Relaxed structures: Cs2LiBiCl6

In Cs2LiBiCl6, one Bi atom in 4 was replaced by As or La. All runs used one cell of 40 atoms, in which the atoms and the lattice relaxed.

As substituting for Bi in Cs2LiBiCl6 (Fm-3m), 1 in 4, relaxed in r2SCAN (VASP):
{"group": "R3m", "cell": {"a": 14.917, "c": 18.252}, "sites": [["As", "3a", 0, 0, 0.5058], ["Bi", "9b", 0.1668, 0.3336, 0.8329], ["Cl", "9b", 0.0815, 0.1631, 0.9188], ["Cl", "9b", 0.0833, 0.1666, 0.4189], ["Cl", "9b", 0.1523, 0.0761, 0.5783], ["Cl", "9b", 0.1626, 0.0813, 0.0816], ["Cl", "18c", 0.0064, 0.2551, 0.2511], ["Cl", "18c", 0.087, 0.4169, 0.4127], ["Cs", "3a", 0, 0, 0.2559], ["Cs", "3a", 0, 0, 0.7509], ["Cs", "9b", 0.001, 0.5005, 0.2484], ["Cs", "9b", 0.1693, 0.3385, 0.0834], ["Li", "3a", 0, 0, 0.0009], ["Li", "9b", 0.0183, 0.5091, 0.0093]]}

As substituting for Bi in Cs2LiBiCl6 (Fm-3m), 1 in 4, relaxed in PBEsol (VASP):
{"group": "R3m", "cell": {"a": 14.754, "c": 18.062}, "sites": [["As", "3a", 0, 0, 0.5037], ["Bi", "9b", 0.1668, 0.3336, 0.8331], ["Cl", "9b", 0.0812, 0.1624, 0.919], ["Cl", "9b", 0.082, 0.1641, 0.4191], ["Cl", "9b", 0.1553, 0.0777, 0.5789], ["Cl", "9b", 0.162, 0.081, 0.0812], ["Cl", "18c", 0.0067, 0.2547, 0.2518], ["Cl", "18c", 0.087, 0.4157, 0.4128], ["Cs", "3a", 0, 0, 0.2548], ["Cs", "3a", 0, 0, 0.749], ["Cs", "9b", 0.0026, 0.5013, 0.2486], ["Cs", "9b", 0.1691, 0.3383, 0.0839], ["Li", "3a", 0, 0, 0], ["Li", "9b", 0.0153, 0.5077, 0.008]]}

La substituting for Bi in Cs2LiBiCl6 (Fm-3m), 1 in 4, relaxed in r2SCAN (VASP):
{"group": "Pm-3m", "cell": {"a": 10.618}, "sites": [["Bi", "3d", 0, 0, 0.5], ["Cl", "6e", 0, 0, 0.2443], ["Cl", "6f", 0.2393, 0.5, 0.5], ["Cl", "12h", 0, 0.2547, 0.5], ["Cs", "8g", 0.2482, 0.2482, 0.2482], ["La", "1b", 0.5, 0.5, 0.5], ["Li", "1a", 0, 0, 0], ["Li", "3c", 0, 0.5, 0.5]]}

La substituting for Bi in Cs2LiBiCl6 (Fm-3m), 1 in 4, relaxed in PBEsol (VASP):
{"group": "Pm-3m", "cell": {"a": 10.513}, "sites": [["Bi", "3d", 0, 0, 0.5], ["Cl", "6e", 0, 0, 0.2435], ["Cl", "6f", 0.2394, 0.5, 0.5], ["Cl", "12h", 0, 0.2556, 0.5], ["Cs", "8g", 0.2482, 0.2482, 0.2482], ["La", "1b", 0.5, 0.5, 0.5], ["Li", "1a", 0, 0, 0], ["Li", "3c", 0, 0.5, 0.5]]}
